Relaxed structures: WMoO6

In WMoO6, a fraction x of the Mo atoms was replaced by Te. Every composition used one cell of 16 atoms with 2 of these sites, and the atoms and the lattice relaxed.

WMoO6 (P21), relaxed in PBEsol (Quantum ESPRESSO):
{"group": "P2_1", "cell": {"a": 3.904, "b": 7.597, "c": 7.379, "beta": 90.02}, "sites": [["Mo", "2a", 0.0695, 0.2162, 0.0051], ["O", "2a", 0.0016, 0.7833, 0.2461], ["O", "2a", 0.0031, 0.219, 0.2519], ["O", "2a", 0.0057, 0.0109, 0.5313], ["O", "2a", 0.0101, 0.991, 0.9671], ["O", "2a", 0.4888, 0.737, 0.9994], ["O", "2a", 0.4898, 0.2636, 0.5005], ["W", "2a", 0.0583, 0.779, 0.4941]]}

W2MoTeO12 (P1), unstable to distortion according to a learned potential, relaxed in PBE (VASP):
16
Lattice="-0.0005 0.0006 3.9122 7.4597 0.002 -0.001 0.002 7.5501 0.0038" pbc="T T T"
Te 1.89 0.053 0.004
O 3.777 0.431 0.017
O 3.721 3.488 0.033
O 7.443 4.13 0.02
O 0.002 7.205 0.016
O 5.925 1.863 0.067
W 5.583 3.613 0.258
O 1.857 3.826 1.933
O 1.874 0.035 1.956
O 5.592 3.757 2.036
O 5.605 7.503 1.957
W 1.827 3.834 3.706
Mo 5.59 7.384 3.671
O 1.488 1.943 3.91
O 2.244 5.696 3.914
O 5.272 5.661 3.911

W2MoTeO12 (P1), unstable to distortion according to a learned potential, relaxed in r2SCAN (VASP):
16
Lattice="-0.0007 0.0005 3.8686 7.3757 0.0013 -0.0013 0.0013 7.4489 0.0037" pbc="T T T"
Te 1.861 0.048 0
O 3.714 0.443 0.003
O 3.679 3.399 0.04
O 7.361 4.112 0.03
O 5.172 5.58 0.012
O 0.012 7.076 0.004
O 5.9 1.832 0.073
W 5.53 3.571 0.265
O 1.853 0.04 1.928
O 1.838 3.771 1.904
O 5.539 7.414 1.917
O 5.53 3.711 2.033
Mo 5.519 7.297 3.633
W 1.814 3.779 3.67
O 1.447 1.903 3.858
O 2.241 5.629 3.861

WTeO6 (P21), unstable to distortion according to a learned potential, relaxed in PBE (VASP):
{"group": "P2_1", "cell": {"a": 3.87, "b": 7.493, "c": 7.48, "beta": 90.0}, "sites": [["O", "2a", 0.0001, 0.9972, 0.927], ["O", "2a", 0.0026, 0.69, 0.7469], ["O", "2a", 0.0029, 0.8038, 0.2492], ["O", "2a", 0.0045, 0.0012, 0.546], ["O", "2a", 0.4873, 0.2507, 0.5012], ["O", "2a", 0.4981, 0.2473, 0.0008], ["Te", "2a", 0.0015, 0.7465, 0.998], ["W", "2a", 0.053, 0.7634, 0.5008]]}
